Relaxed structures: SiO2

A uniaxial stress strained SiO2 along [001]. Positive strain is tensile. The atoms and the rest of the lattice relaxed, so that the only stress is the imposed one.

SiO2 (Pna21), +1.2% uniaxial strain along [001], relaxed in PBEsol (GPAW) (doubtful):
{"group": "Pna2_1", "cell": {"a": 5.075, "b": 7.016, "c": 5.091}, "sites": [["O", "4a", 0.0161, 0.5533, 0.3034], ["O", "4a", 0.154, 0.1973, 0.4468], ["Si", "4a", 0.0456, 0.6245, 0.9998]]}

SiO2 (Pna21), +2.4% uniaxial strain along [001], relaxed in PBEsol (GPAW) (doubtful):
{"group": "Pna2_1", "cell": {"a": 5.065, "b": 7.022, "c": 5.151}, "sites": [["O", "4a", 0.0152, 0.5487, 0.2979], ["O", "4a", 0.1511, 0.196, 0.4521], ["Si", "4a", 0.0468, 0.624, 0]]}

SiO2 (Pna21), +3.6% uniaxial strain along [001], relaxed in PBEsol (GPAW) (doubtful):
{"group": "Pna2_1", "cell": {"a": 5.055, "b": 7.026, "c": 5.212}, "sites": [["O", "4a", 0.0139, 0.5436, 0.2921], ["O", "4a", 0.1481, 0.1946, 0.4578], ["Si", "4a", 0.0479, 0.6235, 0.0002]]}

SiO2 (Pna21), +3.6% uniaxial strain along [001], other dimensions held, relaxed in PBEsol (GPAW) (doubtful):
{"group": "Pna2_1", "cell": {"a": 5.086, "b": 7.013, "c": 5.212}, "sites": [["O", "4a", 0.0137, 0.5447, 0.2929], ["O", "4a", 0.153, 0.1965, 0.4568], ["Si", "4a", 0.0458, 0.6237, 0.0003]]}
